Trigonal Na4PNF2 from first principles

This crystal was built from Li2NCl (P-6m2; itself made from LiO by substitution) by replacing Li by Na, then replacing 50% of the N by P in an ordered pattern, then replacing Cl by F.

The geometry is from PBE (VASP, 520 eV cutoff) under symmetry constraints. Values from the machine-learned potential PET-MAD-S 1.6 follow a separate relaxation.

Computing times, on virtual CPUs of a shared server
Method | k-points | One run
PBE (VASP) | 11×11×3 | 1.7 min on 1 CPU
PET-MAD-S 1.6 | n/a | under 1 s on 1 CPU
One run is the wall time to compute the 8-atom cell from scratch, at fixed geometry with those k-points, plus any analysis of its bands, orbitals and charges, which differs between methods.

A machine-learned potential finds that this structure, once disturbed, distorts and gains at least 132 meV per atom. The density of states is a broadened average over interpolated bands, and can be 20% or more from the value at the Fermi level itself. The formation energy's elemental references include orthorhombic P.

data_Na4PNF2
_symmetry_space_group_name_H-M 'P3m1'
_symmetry_Int_Tables_number 156
_cell_length_a 3.803
_cell_length_b 3.803
_cell_length_c 10.835
_cell_angle_alpha 90
_cell_angle_beta 90
_cell_angle_gamma 120
loop_
_atom_site_label
_atom_site_fract_x
_atom_site_fract_y
_atom_site_fract_z
Na1 0.6667 0.3333 0.7501
Na2 0.6667 0.3333 0.2384
Na3 0 0 0.9977
Na4 0.3333 0.6667 0.5805
P1 0 0 0.4232
N1 0 0 0.5717
F1 0.3333 0.6667 0.831
F2 0.3333 0.6667 0.1075

At 0 K, PET-MAD-S 1.6 finds it unstable against strain.

Method | Formation energy (eV/atom) | Volume per atom (Å³) | Density of states at E_F (states/eV per atom)
PBE | −1.270 | 16.96 | 0.19
PET-MAD-S 1.6 | −1.434 | 15.81 | n/a

It has no band gap in PBE.